Relaxed structures: Cs2PoI6

In Cs2PoI6, one Po atom in 4 was replaced by Hf, Ta or Bi. All runs used one cell of 36 atoms, in which the atoms and the lattice relaxed.

Cs2PoI6 (Fm-3m), relaxed in r2SCAN (VASP):
{"group": "Fm-3m", "cell": {"a": 12.0}, "sites": [["Cs", "8c", 0.25, 0.25, 0.25], ["I", "24e", 0, 0, 0.2508], ["Po", "4a", 0, 0, 0]]}

Cs2PoI6 (Fm-3m), relaxed in BEEF-vdW (VASP):
{"group": "Fm-3m", "cell": {"a": 12.349}, "sites": [["Cs", "8c", 0.25, 0.25, 0.25], ["I", "24e", 0, 0, 0.2471], ["Po", "4a", 0, 0, 0]]}

Hf substituting for Po in Cs2PoI6 (Fm-3m), 1 in 4, relaxed in r2SCAN (VASP):
{"group": "Pm-3m", "cell": {"a": 11.948}, "sites": [["Cs", "8g", 0.2494, 0.2494, 0.2494], ["Hf", "1a", 0, 0, 0], ["I", "6e", 0, 0, 0.2386], ["I", "6f", 0.2516, 0.5, 0.5], ["I", "12h", 0, 0.248, 0.5], ["Po", "3c", 0, 0.5, 0.5]]}

Hf substituting for Po in Cs2PoI6 (Fm-3m), 1 in 4, relaxed in PBEsol (VASP):
{"group": "Pm-3m", "cell": {"a": 11.67}, "sites": [["Cs", "8g", 0.2496, 0.2496, 0.2496], ["Hf", "1a", 0, 0, 0], ["I", "6e", 0, 0, 0.2423], ["I", "6f", 0.2557, 0.5, 0.5], ["I", "12h", 0, 0.244, 0.5], ["Po", "3c", 0, 0.5, 0.5]]}

Hf substituting for Po in Cs2PoI6 (Fm-3m), 1 in 4, relaxed in BEEF-vdW (VASP):
{"group": "Pm-3m", "cell": {"a": 12.29}, "sites": [["Cs", "8g", 0.2494, 0.2494, 0.2494], ["Hf", "1a", 0, 0, 0], ["I", "6e", 0, 0, 0.234], ["I", "6f", 0.248, 0.5, 0.5], ["I", "12h", 0, 0.2516, 0.5], ["Po", "3c", 0, 0.5, 0.5]]}

Ta substituting for Po in Cs2PoI6 (Fm-3m), 1 in 4, spin-polarized, relaxed in r2SCAN (VASP):
{"group": "Pm-3m", "cell": {"a": 11.936}, "sites": [["Cs", "8g", 0.2497, 0.2497, 0.2497], ["I", "6e", 0, 0, 0.2349], ["I", "6f", 0.2521, 0.5, 0.5], ["I", "12h", 0, 0.2477, 0.5], ["Po", "3c", 0, 0.5, 0.5], ["Ta", "1a", 0, 0, 0]]}

Ta substituting for Po in Cs2PoI6 (Fm-3m), 1 in 4, spin-polarized, relaxed in PBEsol (VASP):
{"group": "Pm-3m", "cell": {"a": 11.639}, "sites": [["Cs", "8g", 0.2517, 0.2517, 0.2517], ["I", "6e", 0, 0, 0.2376], ["I", "6f", 0.2587, 0.5, 0.5], ["I", "12h", 0, 0.2436, 0.5], ["Po", "3c", 0, 0.5, 0.5], ["Ta", "1a", 0, 0, 0]]}

Ta substituting for Po in Cs2PoI6 (Fm-3m), 1 in 4, spin-polarized, relaxed in BEEF-vdW (VASP):
{"group": "Pm-3m", "cell": {"a": 12.263}, "sites": [["Cs", "8g", 0.2497, 0.2497, 0.2497], ["I", "6e", 0, 0, 0.2305], ["I", "6f", 0.2492, 0.5, 0.5], ["I", "12h", 0, 0.2509, 0.5], ["Po", "3c", 0, 0.5, 0.5], ["Ta", "1a", 0, 0, 0]]}

Bi substituting for Po in Cs2PoI6 (Fm-3m), 1 in 4, spin-polarized, relaxed in r2SCAN (VASP):
{"group": "Pm-3m", "cell": {"a": 11.981}, "sites": [["Bi", "1a", 0, 0, 0], ["Cs", "8g", 0.2488, 0.2488, 0.2488], ["I", "6e", 0, 0, 0.2547], ["I", "6f", 0.2512, 0.5, 0.5], ["I", "12h", 0, 0.2491, 0.5], ["Po", "3c", 0, 0.5, 0.5]]}

Bi substituting for Po in Cs2PoI6 (Fm-3m), 1 in 4, spin-polarized, relaxed in PBEsol (VASP):
{"group": "Pm-3m", "cell": {"a": 11.693}, "sites": [["Bi", "1a", 0, 0, 0], ["Cs", "8g", 0.2492, 0.2492, 0.2492], ["I", "6e", 0, 0, 0.2603], ["I", "6f", 0.2549, 0.5, 0.5], ["I", "12h", 0, 0.245, 0.5], ["Po", "3c", 0, 0.5, 0.5]]}

Bi substituting for Po in Cs2PoI6 (Fm-3m), 1 in 4, spin-polarized, relaxed in BEEF-vdW (VASP):
{"group": "Pm-3m", "cell": {"a": 12.33}, "sites": [["Bi", "1a", 0, 0, 0], ["Cs", "8g", 0.2486, 0.2486, 0.2486], ["I", "6e", 0, 0, 0.2529], ["I", "6f", 0.2473, 0.5, 0.5], ["I", "12h", 0, 0.2527, 0.5], ["Po", "3c", 0, 0.5, 0.5]]}
